Crystal record: Y2ScInN4 (P4/mmm)

The starting structure is that of ScN (Fm-3m), with 1/2 of the Sc replaced by Y and 1/4 of the Sc replaced by In in one ordered arrangement.

How was it computed?
r2SCAN: meta-GGA DFT (VASP), gave the structure
HSE06: hybrid DFT (VASP), relaxed for itself
PBEsol: plane-wave DFT (Quantum ESPRESSO), relaxed for itself

Computing times, on virtual CPUs of a shared Intel Xeon server
Method | k-points | One run
r2SCAN (VASP) | 6×6×6 | not given
PBEsol (Quantum ESPRESSO) | 6×6×6 | 2.4 min on 2 CPUs
r2SCAN+rVV10 (VASP) | 6×6×6 | not given
M06-2X (VASP) | 3×3×3 | not given
HSE06 (VASP) | 3×3×3 | not given
One run is the wall time to compute the 8-atom cell from scratch, at fixed geometry with those k-points, plus any analysis of its bands, orbitals and charges, which differs between methods. Semilocal runs correct the energies, forces and stresses of HSE06 (VASP) for a coarse k-mesh, and a single run's time leaves them out.

The HSE06 k-mesh is coarse, which can put its gap about 0.05 eV off.

Where are the atoms?
The crystal is tetragonal, P4/mmm (No. 123), with a = 4.768 Å, c = 4.745 Å. Its sites are N 2e (0, 1/2, 1/2), 1c (1/2, 1/2, 0), 1a (0, 0, 0); Sc 1b (0, 0, 1/2); Y 2f (0, 1/2, 0); In 1d (1/2, 1/2, 1/2). Y has 6 N at 2.37 to 2.38 Å; Sc has 6 N at 2.37 to 2.38 Å; In has 6 N at 2.37 to 2.38 Å.

What is known of its stability?
At 0 K, r2SCAN finds it unstable, with imaginary vibration at the zone centre (down to 133i cm⁻¹).

What does the calculation predict?
Band gap (eV): r2SCAN gives 0.23, HSE06 gives 0.75, PBEsol gives 0.00
Formation energy (eV/atom): r2SCAN gives −1.481, HSE06 gives −1.351, PBEsol gives −1.352
Volume per atom (Å³): r2SCAN gives 13.48, HSE06 gives 13.32, PBEsol gives 13.20
Bulk modulus (GPa): PBEsol gives 177
Harmonic-mean electron mass (m_e): HSE06 gives 0.115
Shear modulus (GPa): PBEsol gives 121

The r2SCAN gap is so narrow that the bands may be crossed or inverted.